Crystal record: Co2In2Ge (P-3m1)

Co2In2Ge was built from Co2Al2Ge (P-3m1) by replacing Al by In.

How was it computed?
The geometry is from r2SCAN (our DFT code, 500 eV cutoff) under symmetry constraints. Values from the hybrid HSE06 (our DFT code) and PBEsol (our DFT code) follow a separate relaxation.

Computing times, on virtual CPUs of a shared AMD EPYC server
Method | k-points | One run
r2SCAN (our DFT code) | 12×12×8 | 51 s on 1 CPU
PBEsol (our DFT code) | 12×12×8 | 35 s on 1 CPU
TPSS (VASP) | 12×12×8 | not given
rMS-RPBEl (VASP) | 12×12×8 | not given
HSE06 (our DFT code) | 10×10×7 | 36 s on 6 CPUs
RPA@r2SCAN (VASP) | n/a | not given
PBEsol+DMFT (w2dynamics) | 14×14×10 | not given
One run is the wall time to compute the 5-atom cell from scratch, at fixed geometry with those k-points, plus any analysis of its bands, orbitals and charges, which differs between methods. The RPA's time for a cell covers about twenty starts of its program, on the primitive cell and several k-meshes, which count as one run. DMFT's k-points and times are for primitive cells, which can have fewer atoms, and one run covers its bands and all the iterations of its loop.

The properties listed below are for a state with no moment on Co. HSE06 tends to make a metal's bands too wide and its moments too large, so a GGA is often nearer to measurement. The density of states is a broadened average over interpolated bands, and can be 20% or more from the value at the Fermi level itself.

Where are the atoms?
{"space_group": "P-3m1 (No. 164)", "abc_angstrom": [4.074, 4.074, 5.517], "angles": [90, 90, 120], "sites": [["In", "2d", 0.6667, 0.3333, 0.3538], ["Co", "2d", 0.3333, 0.6667, 0.1214], ["Ge", "1a", 0, 0, 0]]}

What is known of its stability?
At 0 K, r2SCAN finds no imaginary vibration at the zone centre. In r2SCAN it is unstable against its elements. The RPA's numerical error is about 5 meV per atom in a crystal with a clear gap and 15 in one without, or at times three times that, so it doesn't resolve smaller differences. Its formation energies count from magnetic elements whose own energies can be 0.1 to 0.2 eV per atom off. In RPA@r2SCAN (VASP), at the r2SCAN geometry, this crystal's formation energy from the elements is −0.018 eV/atom.

What does the calculation predict?
Formation energy (eV/atom): r2SCAN gives 0.036, HSE06 gives 0.191, PBEsol gives −0.102
Volume per atom (Å³): r2SCAN gives 15.86, HSE06 gives 15.67, PBEsol gives 15.66
Bulk modulus (GPa): HSE06 gives 132, PBEsol gives 132
Density of states at E_F (states/eV per atom): r2SCAN gives 0.71, HSE06 gives 0.45, PBEsol gives 0.73
Shear modulus (GPa): HSE06 gives 59, PBEsol gives 60
Debye temperature from elasticity (K): HSE06 gives 343, PBEsol gives 345

It has no band gap in r2SCAN, and the states at the Fermi level are mainly Co d. It has none in HSE06 either. The machine-learned potential SevenNet-0 disagrees on the shear modulus, giving 20 GPa. Dynamical mean-field theory (PBEsol+DMFT in w2dynamics; U = 7.3 eV and J = 0.88 eV on Co d) describes the paramagnet at 600 K. Such results depend on U and J. The paramagnet is a Fermi liquid. It has a mass enhancement of 1.4 and no large unscreened d moment.